Computed properties of Mn6GaSn (P-6m2)

The starting structure is that of Mn3Ga (P6_3/mmc), with 1/2 of the Ga replaced by Sn in one ordered arrangement.

We optimised the atoms and lattice with plane-wave PBEsol, keeping the symmetry. We then ran r2SCAN on the result. For comparison we relaxed it with the machine-learned potential MACE-MPA-0.

Computing times, on virtual CPUs of a shared Intel Xeon (Granite Rapids) server
Method | k-points | One run
PBEsol | 8×8×9 | 2.9 min on 2 CPUs
r2SCAN | 8×8×9 | 5.1 min on 2 CPUs
MACE-MPA-0 | n/a | under 1 s on 1 CPU
One run is the wall time to compute the 8-atom cell from scratch, at fixed geometry with those k-points, plus any analysis of its bands, orbitals and charges, which differs between methods.

The density of states is a broadened average over interpolated bands, and can be 20% or more from the value at the Fermi level itself. The formation energy's elemental references include antiferromagnetic fcc Mn. Bulk Mn6GaSn was computed with parallel spins. At its relaxed geometry under PBEsol, the lower of two antiparallel starts ends within 15 meV per magnetic atom, so the true order is left open. The k-mesh alone can make changes of about 3% in the density of states, so its trend here is hardly resolved.

{"space_group": "P-6m2 (No. 187)", "abc_angstrom": [5.233, 5.233, 4.168], "angles": [90, 90, 120], "sites": [["Mn", "3k", 0.1488, 0.2976, 0.5], ["Mn", "3j", 0.3227, 0.1613, 0], ["Ga", "1f", 0.6667, 0.3333, 0.5], ["Sn", "1c", 0.3333, 0.6667, 0]]}

Property | PBEsol | MACE-MPA-0 | r2SCAN
Formation energy (eV/atom) | 0.086 | 0.031 | n/a
Spin moment per atom (μB) | 1.04 | n/a | 1.56
Volume per atom (Å³) | 12.35 | 13.33 | n/a
Bulk modulus (GPa) | n/a | 71 | n/a
Density of states at E_F (states/eV per atom) | 1.41 | n/a | 0.82

It has no band gap in PBEsol, and the states at the Fermi level are mainly Mn d.

At 0 K, MACE-MPA-0 finds no imaginary vibration in a supercell of 64 atoms. In PBEsol it is unstable against its elements.